Computed properties of HgTiSb2 (P3m1)

HgTiSb2 was modelled from HgTiAs2 (P3m1; itself made from InN by substitution) by replacing As by Sb.

Method
VASP relaxed the cell in PBE, with PBE PAW potentials (Ti_sv, Sb, Hg), a 450 eV cutoff, Gaussian smearing of 0.1 eV.

Computing times, on virtual CPUs of a shared server
Method | k-points | One run
PBE (VASP) | 10×10×6 | 51 s on 1 CPU
One run is the wall time to compute the 4-atom cell from scratch, at fixed geometry with those k-points, plus any analysis of its bands, orbitals and charges, which differs between methods.

An atom moved by 0.9 Å as the cell relaxed, so its bonds may not be those that it was built with. The density of states is a broadened average over interpolated bands, and can be 20% or more from the value at the Fermi level itself. The orbitals' densities at the program's own Fermi level add up to more than the PBE density of states. Two such values in three are over 10% too low, and some by half. The Fermi velocity is from interpolated bands, which at times puts it 10 to 20% too low.

Properties
Formation energy (eV/atom): PBE gives 0.092
Volume per atom (Å³): PBE gives 28.25
Density of states at E_F (states/eV per atom): PBE gives 0.37
Mean Fermi velocity (10⁵ m/s): PBE gives 2.0

It has no band gap in PBE, and the states at the Fermi level are mainly Ti d. Local-orbital PBE in the program CP2K disagrees on the volume per atom, giving 31.19 Å³. The machine-learned potential MACE-MPA-0 has no result, as it relaxes the parent to another structure.

Stability
In PBE it is unstable against its elements.

Structure
data_HgTiSb2
_symmetry_space_group_name_H-M 'P3m1'
_symmetry_Int_Tables_number 156
_cell_length_a 4.539
_cell_length_b 4.539
_cell_length_c 6.334
_cell_angle_alpha 90
_cell_angle_beta 90
_cell_angle_gamma 120
loop_
_atom_site_label
_atom_site_fract_x
_atom_site_fract_y
_atom_site_fract_z
Ti1 0 0 0.839
Sb1 0.3333 0.6667 0.9925
Sb2 0 0 0.3763
Hg1 0.3333 0.6667 0.5522